Relaxed structures: WMn2Si

One point defect at a time was put into WMn2Si: Si vacancy; Mn-on-Si antisite; W vacancy. The perfect cell has 32 atoms. Its lattice was held, and the atoms relaxed.

WMn2Si (P4/mmm), relaxed in r2SCAN:
{"group": "P4/mmm", "cell": {"a": 4.029, "c": 2.941}, "sites": [["Mn", "2e", 0, 0.5, 0.5], ["Si", "1c", 0.5, 0.5, 0], ["W", "1a", 0, 0, 0]]}

WMn2Si (P4/mmm), relaxed in PBEsol:
{"group": "P4/mmm", "cell": {"a": 4.012, "c": 2.941}, "sites": [["Mn", "2e", 0, 0.5, 0.5], ["Si", "1c", 0.5, 0.5, 0], ["W", "1a", 0, 0, 0]]}

WMn2Si (P4/mmm), relaxed in r2SCAN+rVV10:
{"group": "P4/mmm", "cell": {"a": 4.021, "c": 2.935}, "sites": [["Mn", "2e", 0, 0.5, 0.5], ["Si", "1c", 0.5, 0.5, 0], ["W", "1a", 0, 0, 0]]}

A neutral Si vacancy in WMn2Si (P4/mmm), 32-atom cell, spin-polarized, relaxed in r2SCAN:
{"group": "I4/mmm", "cell": {"a": 8.058, "c": 11.764}, "sites": [["Mn", "16n", 0, 0.2491, 0.3763], ["Mn", "16n", 0, 0.251, 0.1257], ["Si", "2a", 0, 0, 0], ["Si", "4c", 0, 0.5, 0], ["Si", "4d", 0, 0.5, 0.25], ["Si", "4e", 0, 0, 0.253], ["W", "8f", 0.25, 0.25, 0.25], ["W", "8h", 0.2492, 0.2492, 0.5]]}

A neutral Si vacancy in WMn2Si (P4/mmm), 32-atom cell, spin-polarized, relaxed in PBEsol (doubtful):
{"group": "I4/mmm", "cell": {"a": 8.024, "c": 11.762}, "sites": [["Mn", "16n", 0, 0.2491, 0.1245], ["Mn", "16n", 0, 0.2515, 0.3743], ["Si", "2a", 0, 0, 0], ["Si", "4c", 0, 0.5, 0], ["Si", "4d", 0, 0.5, 0.25], ["Si", "4e", 0, 0, 0.2548], ["W", "8f", 0.25, 0.25, 0.25], ["W", "8h", 0.2464, 0.2464, 0.5]]}

A neutral Si vacancy in WMn2Si (P4/mmm), 32-atom cell, spin-polarized, relaxed in r2SCAN+rVV10:
{"group": "I4/mmm", "cell": {"a": 8.042, "c": 11.738}, "sites": [["Mn", "16n", 0, 0.2491, 0.124], ["Mn", "16n", 0, 0.251, 0.3744], ["Si", "2b", 0, 0, 0.5], ["Si", "4c", 0, 0.5, 0], ["Si", "4d", 0, 0.5, 0.25], ["Si", "4e", 0, 0, 0.247], ["W", "8f", 0.25, 0.25, 0.25], ["W", "8h", 0.2487, 0.2487, 0]]}

A neutral Mn-on-Si antisite in WMn2Si (P4/mmm), 32-atom cell, spin-polarized, relaxed in r2SCAN:
{"group": "I4/mmm", "cell": {"a": 8.058, "c": 11.764}, "sites": [["Mn", "2b", 0, 0, 0.5], ["Mn", "16n", 0, 0.2504, 0.3744], ["Mn", "16n", 0, 0.2505, 0.125], ["Si", "2a", 0, 0, 0], ["Si", "4c", 0, 0.5, 0], ["Si", "4d", 0, 0.5, 0.25], ["Si", "4e", 0, 0, 0.2522], ["W", "8f", 0.25, 0.25, 0.25], ["W", "8h", 0.2493, 0.2493, 0]]}

A neutral Mn-on-Si antisite in WMn2Si (P4/mmm), 32-atom cell, spin-polarized, relaxed in PBEsol:
{"group": "I4/mmm", "cell": {"a": 8.024, "c": 11.762}, "sites": [["Mn", "2b", 0, 0, 0.5], ["Mn", "16n", 0, 0.2498, 0.3743], ["Mn", "16n", 0, 0.2509, 0.1247], ["Si", "2a", 0, 0, 0], ["Si", "4c", 0, 0.5, 0], ["Si", "4d", 0, 0.5, 0.25], ["Si", "4e", 0, 0, 0.2522], ["W", "8f", 0.25, 0.25, 0.25], ["W", "8h", 0.2492, 0.2492, 0.5]]}

A neutral Mn-on-Si antisite in WMn2Si (P4/mmm), 32-atom cell, spin-polarized, relaxed in r2SCAN+rVV10:
{"group": "I4/mmm", "cell": {"a": 8.042, "c": 11.738}, "sites": [["Mn", "2a", 0, 0, 0], ["Mn", "16n", 0, 0.2504, 0.1256], ["Mn", "16n", 0, 0.2505, 0.375], ["Si", "2b", 0, 0, 0.5], ["Si", "4c", 0, 0.5, 0], ["Si", "4d", 0, 0.5, 0.25], ["Si", "4e", 0, 0, 0.2478], ["W", "8f", 0.25, 0.25, 0.25], ["W", "8h", 0.2494, 0.2494, 0.5]]}

A neutral W vacancy in WMn2Si (P4/mmm), 32-atom cell, spin-polarized, relaxed in r2SCAN:
{"group": "I4/mmm", "cell": {"a": 8.058, "c": 11.764}, "sites": [["Mn", "16n", 0, 0.2441, 0.1217], ["Mn", "16n", 0, 0.2503, 0.3746], ["Si", "8f", 0.25, 0.25, 0.25], ["Si", "8h", 0.2485, 0.2485, 0.5], ["W", "2b", 0, 0, 0.5], ["W", "4c", 0, 0.5, 0], ["W", "4d", 0, 0.5, 0.25], ["W", "4e", 0, 0, 0.2457]]}

A neutral W vacancy in WMn2Si (P4/mmm), 32-atom cell, spin-polarized, relaxed in PBEsol:
{"group": "I4/mmm", "cell": {"a": 8.024, "c": 11.762}, "sites": [["Mn", "16n", 0, 0.2481, 0.1236], ["Mn", "16n", 0, 0.2491, 0.3752], ["Si", "8f", 0.25, 0.25, 0.25], ["Si", "8h", 0.2479, 0.2479, 0], ["W", "2b", 0, 0, 0.5], ["W", "4c", 0, 0.5, 0], ["W", "4d", 0, 0.5, 0.25], ["W", "4e", 0, 0, 0.2438]]}

A neutral W vacancy in WMn2Si (P4/mmm), 32-atom cell, spin-polarized, relaxed in r2SCAN+rVV10:
{"group": "I4/mmm", "cell": {"a": 8.042, "c": 11.738}, "sites": [["Mn", "16n", 0, 0.2441, 0.1216], ["Mn", "16n", 0, 0.2503, 0.3746], ["Si", "8f", 0.25, 0.25, 0.25], ["Si", "8h", 0.2487, 0.2487, 0.5], ["W", "2b", 0, 0, 0.5], ["W", "4c", 0, 0.5, 0], ["W", "4d", 0, 0.5, 0.25], ["W", "4e", 0, 0, 0.2457]]}
